Zn5S2Se2Te (I4mm)

Zn5S2Se2Te was built from Cd5S2Se2Te (I4mm; itself made from CdSe by substitution) by replacing Cd by Zn.

How was it computed?
VASP relaxed the cell in PBEsol, with PBE PAW potentials (S, Zn, Se, Te), a 450 eV cutoff, Gaussian smearing of 0.1 eV. A copy was also relaxed with the machine-learned potential PET-MAD-S 1.6.

Computing times, on virtual CPUs of a shared server
Method | k-points | One run
PBEsol (VASP) | 9×9×9 | 2.6 min on 4 CPUs
PET-MAD-S 1.6 | n/a | under 1 s on 1 CPU
One run is the wall time to compute the 10-atom cell from scratch, at fixed geometry with those k-points, plus any analysis of its bands, orbitals and charges, which differs between methods.

A machine-learned potential finds that this structure, once disturbed, distorts and gains at least 254 meV per atom. The density of states is a broadened average over interpolated bands, and can be 20% or more from the value at the Fermi level itself. The formation energy's elemental references include the S8 molecule.

Where are the atoms?
Tetragonal, I4mm (No. 107), with a = 3.566 Å, c = 30.717 Å
S 2a (0, 0, 0.6882), 2a (0, 0, 0.4956)
Se 2a (0, 0, 0.0921), 2a (0, 0, 0.2832)
Zn 2a (0, 0, 0.0129), 2a (0, 0, 0.6130), 2a (0, 0, 0.2033), 2a (0, 0, 0.8014), 2a (0, 0, 0.4216)
Te 2a (0, 0, 0.8889)

What does the calculation predict?
Property | Method and value
Formation energy (eV/atom) | PBEsol gives −0.407, PET-MAD-S 1.6 gives −0.582
Volume per atom (Å³) | PBEsol gives 19.53, PET-MAD-S 1.6 gives 20.00
Density of states at E_F (states/eV per atom) | PBEsol gives 0.14

It has no band gap in PBEsol.

What is known of its stability?
At 0 K, PET-MAD-S 1.6 finds it unstable, with imaginary vibration at the zone centre (down to 39i cm⁻¹).